Crystal record: Ti2NbCN2 (P-3m1)

The starting structure is that of TiN (Fm-3m), with 1/3 of the N replaced by C and 1/3 of the Ti replaced by Nb in one ordered arrangement.

We optimised the atoms and lattice with plane-wave PBE in Quantum ESPRESSO, keeping the symmetry. For comparison we relaxed it with the machine-learned potential PET-OMat-S.

Computing times, on virtual CPUs of a shared server
Method | k-points | One run
PBE (Quantum ESPRESSO) | 15×15×5 | 66 s on 6 CPUs
PET-OMat-S | n/a | under 1 s on 1 CPU
One run is the wall time to compute the 6-atom cell from scratch, at fixed geometry with those k-points, plus any analysis of its bands, orbitals and charges, which differs between methods.

The density of states is a broadened average over interpolated bands, and can be 20% or more from the value at the Fermi level itself. The formation energy's elemental references include diamond-cubic C. The k-mesh alone can make changes of about 3% in the density of states, so its trend here is hardly resolved.

The crystal is trigonal (P-3m1). Its primitive cell in extended XYZ format, in Å:
6
Lattice="3.0546 0 0 -1.5273 2.6453 0 0 0 7.562" pbc="T T T"
C 0 0 3.781
N 1.527 0.882 1.318
N 0 1.764 6.244
Ti 1.527 0.882 5.01
Ti 0 1.764 2.552
Nb 0 0 0

Property | PBE | PET-OMat-S
Formation energy (eV/atom) | −1.242 | −1.227
Bulk modulus (GPa) | n/a | 263
Density of states within 0.4 eV of E_F (states/eV per atom) | 0.38 | n/a
Shear modulus (GPa) | n/a | 148

At 0 K, PBE in the program GPAW finds no imaginary vibration at the zone centre, though PET-OMat-S finds it unstable, with imaginary vibration in a supercell of 24 atoms (down to 175i cm⁻¹).